Relaxed structures: ZrCoSiGe

The amount of As in ZrCoSiGe was varied, by putting it in place of one Si atom in cells of 32 and 16 atoms. In each cell the atoms and the lattice relaxed.

ZrCoSiGe (R3m), relaxed in r2SCAN (our DFT code):
{"group": "R3m", "cell": {"a": 3.842, "c": 14.136}, "sites": [["Co", "3a", 0, 0, 0.9933], ["Ge", "3a", 0, 0, 0.7198], ["Si", "3a", 0, 0, 0.2845], ["Zr", "3a", 0, 0, 0.5024]]}

ZrCoSiGe (R3m), relaxed in PBEsol (our DFT code):
{"group": "R3m", "cell": {"a": 3.834, "c": 13.965}, "sites": [["Co", "3a", 0, 0, 0.9937], ["Ge", "3a", 0, 0, 0.7206], ["Si", "3a", 0, 0, 0.2836], ["Zr", "3a", 0, 0, 0.502]]}

ZrCoSiGe (R3m), relaxed in BEEF-vdW (VASP):
{"group": "R3m", "cell": {"a": 3.881, "c": 14.125}, "sites": [["Co", "3a", 0, 0, 0.9932], ["Ge", "3a", 0, 0, 0.7212], ["Si", "3a", 0, 0, 0.2831], ["Zr", "3a", 0, 0, 0.5025]]}

ZrCoSiGe (R3m), relaxed in HSE06 (our DFT code):
{"group": "R3m", "cell": {"a": 3.816, "c": 14.179}, "sites": [["Co", "3a", 0, 0, 0.9934], ["Ge", "3a", 0, 0, 0.7202], ["Si", "3a", 0, 0, 0.284], ["Zr", "3a", 0, 0, 0.5023]]}

As substituting for Si in ZrCoSiGe (R3m), 12.5% As, relaxed in r2SCAN (our DFT code):
{"group": "R3m", "cell": {"a": 7.678, "c": 28.517}, "sites": [["As", "3a", 0, 0, 0.1603], ["Co", "3a", 0, 0, 0.0222], ["Co", "3a", 0, 0, 0.5227], ["Co", "9b", 0.0001, 0.5, 0.0218], ["Co", "9b", 0.1687, 0.3375, 0.8558], ["Ge", "3a", 0, 0, 0.3837], ["Ge", "3a", 0, 0, 0.8847], ["Ge", "9b", 0.0005, 0.5003, 0.3856], ["Ge", "9b", 0.1688, 0.3375, 0.2208], ["Si", "3a", 0, 0, 0.6675], ["Si", "9b", 0.0007, 0.5003, 0.1678], ["Si", "9b", 0.0007, 0.5003, 0.6676], ["Zr", "3a", 0, 0, 0.2766], ["Zr", "3a", 0, 0, 0.7768], ["Zr", "9b", 0.1677, 0.3354, 0.6107], ["Zr", "9b", 0.1716, 0.3432, 0.109]]}

As substituting for Si in ZrCoSiGe (R3m), 12.5% As, relaxed in PBEsol (our DFT code):
{"group": "R3m", "cell": {"a": 7.665, "c": 28.11}, "sites": [["As", "3a", 0, 0, 0.1607], ["Co", "3a", 0, 0, 0.0228], ["Co", "3a", 0, 0, 0.523], ["Co", "9b", 0.1667, 0.3335, 0.3552], ["Co", "9b", 0.1685, 0.337, 0.8558], ["Ge", "3a", 0, 0, 0.3841], ["Ge", "3a", 0, 0, 0.885], ["Ge", "9b", 0.0007, 0.5004, 0.386], ["Ge", "9b", 0.1686, 0.3371, 0.221], ["Si", "3a", 0, 0, 0.6668], ["Si", "9b", 0.0006, 0.5003, 0.1675], ["Si", "9b", 0.0007, 0.5004, 0.6672], ["Zr", "3a", 0, 0, 0.2763], ["Zr", "3a", 0, 0, 0.7767], ["Zr", "9b", 0.168, 0.336, 0.6104], ["Zr", "9b", 0.1711, 0.3423, 0.1091]]}

As substituting for Si in ZrCoSiGe (R3m), 12.5% As, relaxed in BEEF-vdW (VASP):
{"group": "R3m", "cell": {"a": 7.763, "c": 28.442}, "sites": [["As", "3a", 0, 0, 0.1343], ["Co", "3a", 0, 0, 0.4977], ["Co", "3a", 0, 0, 0.9973], ["Co", "9b", 0.1668, 0.3335, 0.3295], ["Co", "9b", 0.1684, 0.3368, 0.8303], ["Ge", "3a", 0, 0, 0.3585], ["Ge", "3a", 0, 0, 0.86], ["Ge", "9b", 0.0008, 0.5004, 0.361], ["Ge", "9b", 0.1685, 0.337, 0.1959], ["Si", "3a", 0, 0, 0.6413], ["Si", "9b", 0.0007, 0.5004, 0.1419], ["Si", "9b", 0.001, 0.5005, 0.6416], ["Zr", "3a", 0, 0, 0.2512], ["Zr", "3a", 0, 0, 0.7516], ["Zr", "9b", 0.1679, 0.3358, 0.5853], ["Zr", "9b", 0.1723, 0.3446, 0.0838]]}

As substituting for Si in ZrCoSiGe (R3m), 12.5% As, relaxed in HSE06 (our DFT code):
{"group": "R3m", "cell": {"a": 7.622, "c": 28.633}, "sites": [["As", "3a", 0, 0, 0.1604], ["Co", "3a", 0, 0, 0.0222], ["Co", "3a", 0, 0, 0.5227], ["Co", "9b", 0.0001, 0.5, 0.022], ["Co", "9b", 0.169, 0.3381, 0.8559], ["Ge", "3a", 0, 0, 0.384], ["Ge", "3a", 0, 0, 0.8849], ["Ge", "9b", 0.0005, 0.5002, 0.3858], ["Ge", "9b", 0.1686, 0.3372, 0.221], ["Si", "3a", 0, 0, 0.6671], ["Si", "9b", 0.0006, 0.5003, 0.6674], ["Si", "9b", 0.001, 0.5005, 0.1674], ["Zr", "3a", 0, 0, 0.2766], ["Zr", "3a", 0, 0, 0.7767], ["Zr", "9b", 0.1675, 0.335, 0.6107], ["Zr", "9b", 0.1713, 0.3427, 0.109]]}

As substituting for Si in ZrCoSiGe (R3m), 25% As, relaxed in r2SCAN (our DFT code):
{"group": "R3m", "cell": {"a": 7.662, "c": 14.421}, "sites": [["As", "3a", 0, 0, 0.2944], ["Co", "3a", 0, 0, 0.0205], ["Co", "9b", 0.0045, 0.5023, 0.0192], ["Ge", "3a", 0, 0, 0.7408], ["Ge", "9b", 0.0032, 0.5016, 0.7503], ["Si", "9b", 0.1675, 0.3351, 0.6434], ["Zr", "3a", 0, 0, 0.5291], ["Zr", "9b", 0.0112, 0.5056, 0.5275]]}

As substituting for Si in ZrCoSiGe (R3m), 25% As, relaxed in PBEsol (our DFT code):
{"group": "R3m", "cell": {"a": 7.655, "c": 14.178}, "sites": [["As", "3a", 0, 0, 0.2951], ["Co", "3a", 0, 0, 0.0214], ["Co", "9b", 0.0041, 0.502, 0.0192], ["Ge", "3a", 0, 0, 0.7415], ["Ge", "9b", 0.003, 0.5015, 0.7506], ["Si", "9b", 0.1674, 0.3348, 0.6428], ["Zr", "3a", 0, 0, 0.5282], ["Zr", "9b", 0.0108, 0.5054, 0.5273]]}

As substituting for Si in ZrCoSiGe (R3m), 25% As, relaxed in BEEF-vdW (VASP):
{"group": "R3m", "cell": {"a": 7.755, "c": 14.356}, "sites": [["As", "3a", 0, 0, 0.2933], ["Co", "3a", 0, 0, 0.0213], ["Co", "9b", 0.004, 0.502, 0.0188], ["Ge", "3a", 0, 0, 0.7413], ["Ge", "9b", 0.0029, 0.5014, 0.7515], ["Si", "9b", 0.1675, 0.3351, 0.6424], ["Zr", "3a", 0, 0, 0.5291], ["Zr", "9b", 0.0128, 0.5064, 0.5277]]}

As substituting for Si in ZrCoSiGe (R3m), 25% As, relaxed in HSE06 (our DFT code):
{"group": "R3m", "cell": {"a": 7.605, "c": 14.486}, "sites": [["As", "3a", 0, 0, 0.2946], ["Co", "3a", 0, 0, 0.0206], ["Co", "9b", 0.0051, 0.5025, 0.0195], ["Ge", "3a", 0, 0, 0.7413], ["Ge", "9b", 0.0029, 0.5014, 0.7507], ["Si", "9b", 0.1678, 0.3355, 0.6426], ["Zr", "3a", 0, 0, 0.5289], ["Zr", "9b", 0.0104, 0.5052, 0.5274]]}
